Crystal record: HfGe3S2Se6 (Pm)

This crystal was built from Sn2SSe3 (Pmn21) by replacing 75% of the Sn by Ge in an ordered pattern, then replacing Sn by Hf.

We optimised the atoms and lattice with plane-wave r2SCAN+D3(BJ) in our DFT code, keeping the symmetry. For comparison we relaxed it with the hybrid HSE06+D3(BJ) (our DFT code) and rVV10 (our DFT code).

Computing times, on virtual CPUs of a shared AMD EPYC server
Method | k-points | One run
r2SCAN+D3(BJ) (our DFT code) | 8×5×3 | 3.4 min on 1 CPU
rVV10 (our DFT code) | 8×5×3 | 2 min on 1 CPU
r2SCAN+D3(BJ) (our DFT code, second run) | 8×5×3 | 2.2 min on 1 CPU
HSE06+D3(BJ) (our DFT code) | 8×5×3 | 1.9 min on 8 CPUs
One run is the wall time to compute the 12-atom cell from scratch, at fixed geometry with those k-points, plus any analysis of its bands, orbitals and charges, which differs between methods.

The formation energy's elemental references include the S8 molecule. HSE06+D3(BJ) (our DFT code): In tests on layered crystals, this functional made a layer's own lattice about 1% too small, and put the layers about 3% too close. HSE06+D3(BJ) tends to make a metal's bands too wide and its moments too large, so a GGA is often nearer to measurement. The density of states is a broadened average over interpolated bands, and can be 20% or more from the value at the Fermi level itself.

The crystal is monoclinic (Pm). Its primitive cell in POSCAR format:
HfGe3S2Se6
1.0
3.5523 0 0
0 6.3016 0.0113
0 0.0215 12.3786
S Se Hf Ge
2 6 1 3
Direct
0 0.7298 0.1061
0.5 0.2506 0.6089
0 0.0832 0.3807
0.5 0.9207 0.8719
0 0.4126 0.8737
0.5 0.5859 0.381
0 0.7511 0.6214
0.5 0.2586 0.1334
0 0.0799 0.0116
0.5 0.9198 0.5011
0 0.4148 0.5
0.5 0.5929 0.9875

Formation energy (eV/atom): r2SCAN+D3(BJ) gives −0.514, HSE06+D3(BJ) gives −0.524, rVV10 gives −0.401
Volume per atom (Å³): r2SCAN+D3(BJ) gives 23.09, HSE06+D3(BJ) gives 21.73, rVV10 gives 23.95
Bulk modulus (GPa): rVV10 gives 28
Density of states within 0.4 eV of E_F (states/eV per atom): r2SCAN+D3(BJ) gives 0.20, HSE06+D3(BJ) gives 0.12, rVV10 gives 0.38

It has no band gap in r2SCAN+D3(BJ), and the states at the Fermi level are mainly Se p. It has none in HSE06+D3(BJ) either. BEEF-vdW in the program VASP disagrees on the volume per atom, giving 26.00 Å³.

At 0 K, r2SCAN+D3(BJ) finds no imaginary vibration at the zone centre, though local-orbital optB88-vdW in the program CP2K finds a vibration that is very soft or unstable.